Computed properties of Fe3Co3AsP2 (Pm)

The starting structure is that of Fe2P (P-62m), with 1/3 of the P replaced by As and 1/2 of the Fe replaced by Co in one ordered arrangement.

The geometry is from PBE (VASP, 450 eV cutoff) under symmetry constraints. Single-point runs followed with LDA (Quantum ESPRESSO). Values from the machine-learned potential MACE-MPA-0 follow a separate relaxation.

Computing times, on virtual CPUs of a shared server
Method | k-points | One run
PBE (VASP) | 7×9×6 | not given
LDA (Quantum ESPRESSO) | 7×9×6 | 4.2 min on 16 CPUs
MACE-MPA-0 | n/a | under 1 s on 1 CPU
One run is the wall time to compute the 9-atom cell from scratch, at fixed geometry with those k-points, plus any analysis of its bands, orbitals and charges, which differs between methods.

The density of states is a broadened average over interpolated bands, and can be 20% or more from the value at the Fermi level itself. The formation energy's elemental references include orthorhombic P. The spins were started parallel, and another order may lie lower.

Monoclinic, Pm (No. 6), with a = 5.823 Å, b = 3.447 Å, c = 5.844 Å, β = 119.3°
P 1a (0.338, 0, 0.665), 1b (0.001, 1/2, 0.998)
Fe 1b (0.392, 1/2, 0.981), 1b (0.016, 1/2, 0.405), 1a (0.008, 0, 0.747)
Co 1b (0.586, 1/2, 0.620), 1a (0.745, 0, 0.993), 1a (0.249, 0, 0.255)
As 1a (0.665, 0, 0.336)

Property | PBE | MACE-MPA-0 | LDA
Formation energy (eV/atom) | −0.398 | −0.399 | n/a
Spin moment per atom (μB) | 0.70 | n/a | 0.69
Volume per atom (Å³) | 11.36 | 11.26 | n/a
Bulk modulus (GPa) | n/a | 187 | n/a
Density of states at E_F (states/eV per atom) | 0.65 | n/a | 0.79

It has no band gap in PBE, and the states at the Fermi level are mainly Fe d and Co d.

At 0 K, MACE-MPA-0 finds no imaginary vibration in a supercell of 18 atoms.